Relaxed structures: In3P2As

One point defect at a time was put into In3P2As: As vacancy; P-on-As antisite; In vacancy (next to 4 P). The perfect cell has 24 atoms. Its lattice was held, and the atoms relaxed.

A neutral P-on-As antisite in In3P2As (P3m1), 24-atom cell, relaxed in PBEsol (VASP):
{"group": "P3m1", "cell": {"a": 8.411, "c": 10.305}, "sites": [["As", "3d", 0.5002, 0.0004, 0.249], ["In", "1a", 0, 0, 0.0007], ["In", "1b", "1/3", "2/3", 0.3404], ["In", "1c", "2/3", "1/3", 0.6638], ["In", "3d", 0, 0.5, 0.9935], ["In", "3d", 0.1662, 0.3323, 0.6676], ["In", "3d", 0.3271, 0.1635, 0.3375], ["P", "1a", 0, 0, 0.2499], ["P", "1b", "1/3", "2/3", 0.5883], ["P", "1c", "2/3", "1/3", 0.9121], ["P", "3d", 0.1658, 0.3316, 0.9156], ["P", "3d", 0.3321, 0.1661, 0.5851]]}

A neutral P-on-As antisite in In3P2As (P3m1), 24-atom cell, relaxed in PBE (CP2K):
{"group": "P3m1", "cell": {"a": 8.56, "c": 10.491}, "sites": [["As", "3d", 0.3333, 0.1667, 0.249], ["In", "1a", 0, 0, 0.664], ["In", "1b", "1/3", "2/3", 0.0006], ["In", "1c", "2/3", "1/3", 0.3416], ["In", "3d", 0.0014, 0.5007, 0.6677], ["In", "3d", 0.1698, 0.3396, 0.3373], ["In", "3d", 0.3335, 0.1668, 0.9933], ["P", "1a", 0, 0, 0.9122], ["P", "1b", "1/3", "2/3", 0.2499], ["P", "1c", "2/3", "1/3", 0.5889], ["P", "3d", 0.0018, 0.5009, 0.9154], ["P", "3d", 0.1673, 0.3345, 0.5849]]}

A neutral In vacancy (next to 4 P) in In3P2As (P3m1), 24-atom cell, relaxed in PBE (CP2K):
{"group": "P3m1", "cell": {"a": 8.56, "c": 10.491}, "sites": [["As", "1b", "1/3", "2/3", 0.2523], ["As", "3d", 0.33, 0.165, 0.2473], ["In", "1b", "1/3", "2/3", 0.993], ["In", "1c", "2/3", "1/3", 0.3388], ["In", "3d", 0.0054, 0.5027, 0.6635], ["In", "3d", 0.1656, 0.3311, 0.3506], ["In", "3d", 0.324, 0.162, 0.9865], ["P", "1a", 0, 0, 0.8937], ["P", "1c", "2/3", "1/3", 0.5873], ["P", "3d", 0.1594, 0.3188, 0.5945], ["P", "3d", 0.5004, 0.0009, 0.9137]]}
